Relaxed structures: RuO2

Films of RuO2 with (001) faces were cut to different thicknesses. Each has the bulk's composition, and bare surfaces. The in-plane lattice was held at the bulk's, and all atoms relaxed.

The (001) surface of RuO2 (P42/mnm), 4.7 Å film, relaxed in PBE (Quantum ESPRESSO):
9
Lattice="4.5204 0 0 0 4.5204 0 0 0 16.1213" pbc="T T F"
O 3.571 0.949 6.57
Ru 2.26 2.26 6.61
O 0.949 3.571 6.57
Ru 0 0 8.061
O 1.381 1.381 8.061
O 3.14 3.14 8.061
Ru 2.26 2.26 9.511
O 3.571 0.949 9.551
O 0.949 3.571 9.551

The (001) surface of RuO2 (P42/mnm), 6.2 Å film, relaxed in PBE (Quantum ESPRESSO):
12
Lattice="4.5204 0 0 0 4.5204 0 0 0 17.682" pbc="T T F"
O 3.556 0.965 6.557
O 0.965 3.556 6.557
Ru 2.26 2.26 6.686
Ru 0 0 7.896
O 1.379 1.379 8.122
O 3.141 3.141 8.122
O 3.639 0.881 9.56
O 0.881 3.639 9.56
Ru 2.26 2.26 9.786
Ru 0 0 10.996
O 1.295 1.295 11.125
O 3.225 3.225 11.125

The (001) surface of RuO2 (P42/mnm), 7.8 Å film, relaxed in PBE (Quantum ESPRESSO):
15
Lattice="4.5204 0 0 0 4.5204 0 0 0 19.2426" pbc="T T F"
O 3.563 0.958 6.587
Ru 2.26 2.26 6.646
O 0.958 3.563 6.587
Ru 0 0 7.962
O 1.376 1.376 8.094
O 3.145 3.145 8.094
O 3.649 0.872 9.621
Ru 2.26 2.26 9.621
O 0.872 3.649 9.621
O 1.376 1.376 11.148
O 3.145 3.145 11.148
Ru 0 0 11.28
Ru 2.26 2.26 12.596
O 3.563 0.958 12.656
O 0.958 3.563 12.656
